ZrVNbSb (I4/mmm)

This crystal was built from Ti2NbSb (P4/mmm) by replacing 50% of the Ti by Zr in an ordered pattern, then replacing Ti by V.

r2SCAN: meta-GGA DFT, gave the structure
HSE06: hybrid DFT, relaxed for itself
PBEsol: plane-wave DFT, relaxed for itself
SevenNet-l3i5: machine-learned potential, relaxed for itself

Computing times, on virtual CPUs of a shared AMD EPYC server
Method | k-points | One run
r2SCAN | 8×8×8 | 68 s on 1 CPU
PBEsol | 8×8×8 | 42 s on 1 CPU
r2SCAN+D3(BJ)-ATM | 8×8×8 | 56 s on 1 CPU
HSE06 | 7×7×7 | 58 s on 8 CPUs
HISS | 7×7×7 | 53 s on 8 CPUs
SevenNet-l3i5 | n/a | under 1 s on 1 CPU
One run is the wall time to compute the 8-atom cell from scratch, at fixed geometry with those k-points, plus any analysis of its bands, orbitals and charges, which differs between methods.

HSE06 tends to make a metal's bands too wide and its moments too large, so a GGA is often nearer to measurement. The density of states is a broadened average over interpolated bands, and can be 20% or more from the value at the Fermi level itself.

The crystal is tetragonal, I4/mmm (No. 139), with a = 4.998 Å, c = 12.042 Å. Its sites are Zr 4e (0, 0, 0.1298); V 4e (0, 0, 0.3688); Nb 4d (0, 1/2, 1/4); Sb 4c (0, 1/2, 0).

Property | Method and value
Formation energy (eV/atom) | r2SCAN gives −0.185, HSE06 gives −0.215, PBEsol gives −0.183, SevenNet-l3i5 gives −0.033
Volume per atom (Å³) | r2SCAN gives 18.80, HSE06 gives 18.50, PBEsol gives 18.27, SevenNet-l3i5 gives 19.15
Bulk modulus (GPa) | PBEsol gives 141
Density of states at E_F (states/eV per atom) | r2SCAN gives 0.76, HSE06 gives 0.50, PBEsol gives 0.84
Shear modulus (GPa) | PBEsol gives 48
Debye temperature from elasticity (K) | PBEsol gives 308
Highest phonon at Γ (cm⁻¹) | PBEsol gives 236, SevenNet-l3i5 gives 283

It has no band gap in r2SCAN, and the states at the Fermi level are mainly V d and Zr d. It has none in HSE06 or HISS either.

At 0 K, PBEsol finds no imaginary vibration at the zone centre, though SevenNet-l3i5 finds a vibration that is very soft or unstable.